Orthorhombic Hf2MoAs6 from first principles

Hf2MoAs6 was derived from Nb2MoGe6 (C222) by replacing Ge by As, then replacing Nb by Hf.

The geometry is from r2SCAN (VASP, 450 eV cutoff) under symmetry constraints. Values from PBEsol (Quantum ESPRESSO), the machine-learned potential PET-OMAD-S and mBEEF (VASP) follow a separate relaxation.

Computing times, on virtual CPUs of a shared Intel Xeon server
Method | k-points | One run
r2SCAN (VASP) | 7×7×4 | not given
PBEsol (Quantum ESPRESSO) | 7×7×4 | 3.5 min on 8 CPUs
r2SCAN+rVV10 (VASP) | 7×7×4 | not given
mBEEF (VASP) | 7×7×4 | not given
PET-OMAD-S | n/a | under 1 s on 1 CPU
One run is the wall time to compute the 9-atom cell from scratch, at fixed geometry with those k-points, plus any analysis of its bands, orbitals and charges, which differs between methods.

mBEEF is a meta-GGA that was fitted to molecules, solids and adsorption together. The density of states is a broadened average over interpolated bands, and can be 20% or more from the value at the Fermi level itself.

The crystal is orthorhombic (C222). Its primitive cell in POSCAR format:
Hf2MoAs6
1.0
2.5522 -4.3731 0
2.5522 4.3731 0
0 0 6.9953
As Hf Mo
6 2 1
Direct
0.6654 0.3346 0
0.3346 0.6654 0
0.8298 0.6724 0.328
0.1702 0.3276 0.328
0.6724 0.8298 0.672
0.3276 0.1702 0.672
0 0.5 0.6704
0.5 0 0.3296
0 0 0

Property | r2SCAN | PBEsol | PET-OMAD-S | mBEEF
Formation energy (eV/atom) | −0.327 | −0.398 | −0.403 | −0.362
Volume per atom (Å³) | 17.35 | 17.00 | 16.92 | 16.69
Bulk modulus (GPa) | n/a | n/a | 129 | n/a
Density of states at E_F (states/eV per atom) | 0.51 | 0.53 | n/a | 0.48

It has no band gap in r2SCAN, and the states at the Fermi level are mainly Mo d, As p and Hf d. With 10×10×5 k-points in place of 7×7×4, r2SCAN gives a density of states at E_F of 0.46 states/eV per atom.

At 0 K, PET-OMAD-S finds it unstable, with imaginary vibration in a supercell of 72 atoms (down to 88i cm⁻¹).